Crystal record: TeMoO6 (Pm)

TeMoO6 was modelled from WMoO6 (Pm; itself made from MoO3 by substitution) by replacing W by Te.

We optimised the atoms and lattice with plane-wave rVV10 in VASP, keeping the symmetry. We then ran r2SCAN (our DFT code) on the result. For comparison we relaxed it with LDA+U (our DFT code; an effective U of 3.7 eV on Cr d and 4 eV on Mo d (orthogonalised atomic orbitals)).

Computing times, on virtual CPUs of a shared Intel Xeon (Granite Rapids) server
Method | k-points | One run
rVV10 (VASP) | 10×10×5 | not given
LDA+U (our DFT code) | 10×10×5 | 65 s on 1 CPU
r2SCAN (our DFT code) | 10×10×5 | 3 min on 1 CPU
One run is the wall time to compute the 8-atom cell from scratch, at fixed geometry with those k-points, plus any analysis of its bands, orbitals and charges, which differs between methods.

A machine-learned potential finds that this structure, once disturbed, distorts and gains at least 14 meV per atom. The density of states is a broadened average over interpolated bands, and can be 20% or more from the value at the Fermi level itself. The orbitals' densities at the program's own Fermi level add up to more than the rVV10 density of states. Two such values in three are over 10% too low, and some by half. The geometry comes from the rVV10 functional, which tends to make lattice constants too large, by up to about 3%.

The crystal is monoclinic (Pm). Its primitive cell in POSCAR format:
TeMoO6
1.0
0 3.867 0.0372
3.8494 0 0
0 -1.7748 -6.7321
O Mo Te
6 1 1
Direct
0.9071 0.5 0.3166
0.0879 0 0.6534
0.4493 0 0.3752
0.5713 0.5 0.6276
0.2702 0.5 0.0342
0.7472 0 0.989
0.3453 0.5 0.2847
0.6217 0 0.7193

Property | Method and value
Formation energy (eV/atom) | rVV10 gives −1.356
Volume per atom (Å³) | rVV10 gives 12.49, LDA+U gives 11.45
Density of states at E_F (states/eV per atom) | rVV10 gives 0.16, r2SCAN gives 0.06

It has no band gap in rVV10, and the states at the Fermi level are mainly O p.